Relaxed structures: Cs2PtSSe

One point defect at a time was put into Cs2PtSSe: S-on-Se antisite; Pt vacancy. The perfect cell has 35 atoms. Its lattice was held, and the atoms relaxed.

Cs2PtSSe (Imm2), relaxed in r2SCAN:
{"group": "Imm2", "cell": {"a": 3.767, "b": 10.616, "c": 7.714}, "sites": [["Cs", "4d", 0, 0.3073, 0.0014], ["Pt", "2b", 0, 0.5, 0.4801], ["S", "2a", 0, 0, 0.7869], ["Se", "2a", 0, 0, 0.192]]}

Cs2PtSSe (Imm2), relaxed in PBEsol:
{"group": "Imm2", "cell": {"a": 3.749, "b": 10.444, "c": 7.525}, "sites": [["Cs", "4d", 0, 0.3075, 0.0019], ["Pt", "2b", 0, 0.5, 0.4793], ["S", "2a", 0, 0, 0.7848], ["Se", "2a", 0, 0, 0.194]]}

A neutral S-on-Se antisite in Cs2PtSSe (Imm2), 35-atom cell, relaxed in r2SCAN:
35
Lattice="0 -10.616 0 7.5347 0 7.7138 -9.4183 5.308 3.8569" pbc="T T T"
Cs 0.012 -8.591 0.025
Cs 0.012 -2.025 0.025
S -3.779 -5.308 1.646
S 0.001 -5.308 1.646
Se -5.644 0 2.38
Se -1.866 0 2.357
S 1.886 0 2.456
Cs -1.891 -7.354 3.843
Cs 1.886 -7.377 3.824
Cs -1.891 -3.262 3.843
Cs 1.886 -3.239 3.824
Cs -5.676 -3.282 3.886
Cs -5.676 3.282 3.886
Pt -7.528 0 4.013
Pt -3.748 0 3.999
Pt 0.041 0 3.977
Pt 3.731 0 3.979
S -5.633 0 5.495
S -1.849 0 5.473
S 1.885 0 5.497
Se -3.785 -5.308 6.212
Se -0.004 -5.308 6.224
Se 3.762 -5.308 6.234
Cs 3.77 -8.566 7.704
Cs 0.005 -2.051 7.71
Cs 3.77 -2.05 7.704
Cs -3.757 -2.043 7.701
Cs -3.757 2.043 7.701
Cs 0.005 2.051 7.71
Pt -1.901 -5.308 7.85
Pt 1.874 -5.308 7.865
Pt 5.647 -5.308 7.871
S -3.792 -5.308 9.329
S -0.018 -5.308 9.349
Se -1.883 0 10.1

A neutral S-on-Se antisite in Cs2PtSSe (Imm2), 35-atom cell, relaxed in PBEsol:
35
Lattice="0 -10.4437 0 7.4986 0 7.5247 -9.3732 5.2219 3.7624" pbc="T T T"
Cs 0.014 -8.456 0.021
Cs 0.014 -1.988 0.021
S -3.762 -5.222 1.622
S 0.001 -5.222 1.622
Se -5.617 0 2.307
Se -1.858 0 2.284
S 1.877 0 2.385
Cs 1.877 -7.255 3.728
Cs -1.882 -7.232 3.744
Cs -1.882 -3.211 3.744
Cs 1.877 -3.189 3.728
Cs -5.652 -3.232 3.787
Cs -5.652 3.232 3.787
Pt -7.492 0 3.922
Pt -3.731 0 3.908
Pt 0.04 0 3.884
Pt 3.713 0 3.885
S -5.606 0 5.376
S -1.839 0 5.353
S 1.876 0 5.38
Se -3.766 -5.222 6.044
Se -0.004 -5.222 6.055
Se 3.744 -5.222 6.066
Cs 3.752 -8.429 7.513
Cs -3.738 -2.007 7.507
Cs 0.005 -2.015 7.518
Cs 3.752 -2.015 7.513
Cs -3.738 2.007 7.507
Cs 0.005 2.015 7.518
Pt -1.891 -5.222 7.663
Pt 1.865 -5.222 7.678
Pt 5.62 -5.222 7.685
S -3.775 -5.222 9.114
S -0.018 -5.222 9.134
Se -1.874 0 9.838

A neutral Pt vacancy in Cs2PtSSe (Imm2), 35-atom cell, spin-polarized, relaxed in r2SCAN:
34
Lattice="0 -10.616 0 7.5347 0 7.7138 -9.4183 5.308 3.8569" pbc="T T T"
Cs 0.029 -8.621 0.044
Cs 0.029 -1.995 0.044
S -3.738 -5.308 1.639
S -0.047 -5.308 1.642
Se -2.081 0 2.292
Se -5.73 0 2.374
Cs 1.852 -7.478 3.817
Cs -5.581 -3.255 3.755
Cs 1.852 -3.138 3.817
Cs -5.581 3.255 3.755
Cs -1.86 -7.472 3.903
Cs -1.86 -3.144 3.903
Pt -7.584 0 4.014
Pt -3.833 0 4.029
Pt 3.825 0 3.98
S -5.741 0 5.501
S 2.195 0 5.636
S -2.255 0 5.729
Se -7.257 -5.308 6.037
Se -3.688 -5.308 6.196
Se 0.056 -5.308 6.215
Se 3.741 -5.308 6.236
Cs -0.027 -1.973 7.603
Cs -0.027 1.973 7.603
Cs 3.785 -8.552 7.743
Cs 3.785 -2.064 7.743
Pt -1.834 -5.308 7.833
Pt 5.639 -5.308 7.847
Cs -3.857 -2.079 7.815
Cs -3.857 2.079 7.815
Pt 1.898 -5.308 7.875
S -3.686 -5.308 9.32
S 0.02 -5.308 9.338
Se -1.905 0 10.084

A neutral Pt vacancy in Cs2PtSSe (Imm2), 35-atom cell, spin-polarized, relaxed in PBEsol:
34
Lattice="0 -10.4437 0 7.4986 0 7.5247 -9.3732 5.2219 3.7624" pbc="T T T"
Cs 0.024 -8.482 0.028
Cs 0.024 -1.962 0.028
S -3.72 -5.222 1.612
S -0.035 -5.222 1.613
Se -2.03 0 2.225
Se -5.676 0 2.3
Cs 1.846 -7.348 3.72
Cs -5.56 -3.208 3.657
Cs 1.846 -3.096 3.72
Cs -5.56 3.208 3.657
Cs -1.857 -7.339 3.803
Cs -1.857 -3.105 3.803
Pt -7.531 0 3.92
Pt -3.789 0 3.934
Pt 3.784 0 3.891
S -5.688 0 5.381
S 2.146 0 5.521
S -2.211 0 5.615
Se -7.256 -5.222 5.873
Se -3.698 -5.222 6.029
Se 0.044 -5.222 6.05
Se 3.72 -5.222 6.067
Cs -0.02 -1.941 7.424
Cs -0.02 1.941 7.424
Cs 3.772 -8.42 7.552
Pt -1.842 -5.222 7.646
Cs -3.838 -2.043 7.623
Cs 3.772 -2.023 7.552
Cs -3.838 2.043 7.623
Pt 1.883 -5.222 7.69
Pt 5.617 -5.222 7.656
S -3.692 -5.222 9.107
S 0.008 -5.222 9.125
Se -1.885 0 9.819
